Tetragonal Sr2Zr2Ni3O8 from first principles

The starting structure is that of La4Ni3O8 (I4/mmm), with La replaced by equal parts of Sr and Zr in one ordered arrangement.

PBEsol: plane-wave DFT (VASP), gave the structure
MACE-MPA-0: machine-learned potential, relaxed for itself

Computing times, on virtual CPUs of a shared server
Method | k-points | One run
PBEsol (VASP) | 8×8×8 | 1.9 min on 16 CPUs
MACE-MPA-0 | n/a | under 1 s on 1 CPU
One run is the wall time to compute the 15-atom cell from scratch, at fixed geometry with those k-points, plus any analysis of its bands, orbitals and charges, which differs between methods.

A machine-learned potential finds that this structure, once disturbed, distorts and gains at least 91 meV per atom. The density of states is a broadened average over interpolated bands, and can be 20% or more from the value at the Fermi level itself. The properties listed below are for a state with no moment on Ni.

{"space_group": "I4/mmm (No. 139)", "abc_angstrom": [3.803, 3.803, 25.998], "angles": [90, 90, 90], "sites": [["O", "8g", 0, 0.5, 0.1054], ["O", "4d", 0, 0.5, 0.25], ["O", "4c", 0, 0.5, 0], ["Ni", "4e", 0, 0, 0.0996], ["Ni", "2a", 0, 0, 0], ["Sr", "4e", 0, 0, 0.3009], ["Zr", "4e", 0, 0, 0.4385]]}

Property | Method and value
Formation energy (eV/atom) | PBEsol gives −1.986
Volume per atom (Å³) | PBEsol gives 12.54, MACE-MPA-0 gives 13.33
Density of states within 0.4 eV of E_F (states/eV per atom) | PBEsol gives 0.51

It has no band gap in PBEsol, and the states at the Fermi level are mainly O p and Ni d.

At 0 K, MACE-MPA-0 finds it unstable, with imaginary vibration at the zone centre (down to 153i cm⁻¹).